Relaxed structures: MoRe3S4Te4

One point defect at a time was put into MoRe3S4Te4: S vacancy (next to 3 Re); Te vacancy (next to 3 Re). The perfect cell has 24 atoms. Its lattice was held, and the atoms relaxed.

MoRe3S4Te4 (R3m), relaxed in PBEsol (VASP):
{"group": "R3m", "cell": {"a": 7.066, "c": 17.6}, "sites": [["Mo", "3a", 0, 0, 0.0962], ["Re", "9b", 0.0732, 0.5366, 0.6341], ["S", "3a", 0, 0, 0.8704], ["S", "9b", 0.0165, 0.5082, 0.376], ["Te", "3a", 0, 0, 0.3721], ["Te", "9b", 0.0041, 0.5021, 0.8771]]}

A neutral S vacancy (next to 3 Re) in MoRe3S4Te4 (R3m), 24-atom cell, relaxed in PBEsol (VASP):
{"group": "R3m", "cell": {"a": 7.066, "c": 35.2}, "sites": [["Mo", "3a", 0, 0, 0.0483], ["Mo", "3a", 0, 0, 0.5479], ["Re", "9b", 0.2034, 0.4069, 0.6505], ["Re", "9b", 0.206, 0.4121, 0.1501], ["S", "3a", 0, 0, 0.9354], ["S", "9b", 0.175, 0.3499, 0.0216], ["S", "9b", 0.1756, 0.3513, 0.5202], ["Te", "3a", 0, 0, 0.187], ["Te", "3a", 0, 0, 0.6862], ["Te", "9b", 0.169, 0.3381, 0.2716], ["Te", "9b", 0.1707, 0.3413, 0.7726]]}

A neutral Te vacancy (next to 3 Re) in MoRe3S4Te4 (R3m), 24-atom cell, relaxed in PBEsol (VASP):
{"group": "R3m", "cell": {"a": 7.066, "c": 35.2}, "sites": [["Mo", "3a", 0, 0, 0.0481], ["Mo", "3a", 0, 0, 0.5473], ["Re", "9b", 0.2031, 0.4062, 0.65], ["Re", "9b", 0.2039, 0.4078, 0.15], ["S", "3a", 0, 0, 0.4363], ["S", "3a", 0, 0, 0.9349], ["S", "9b", 0.1744, 0.3488, 0.0213], ["S", "9b", 0.1753, 0.3506, 0.5207], ["Te", "3a", 0, 0, 0.6867], ["Te", "9b", 0.1691, 0.3381, 0.2715], ["Te", "9b", 0.1736, 0.3472, 0.7733]]}
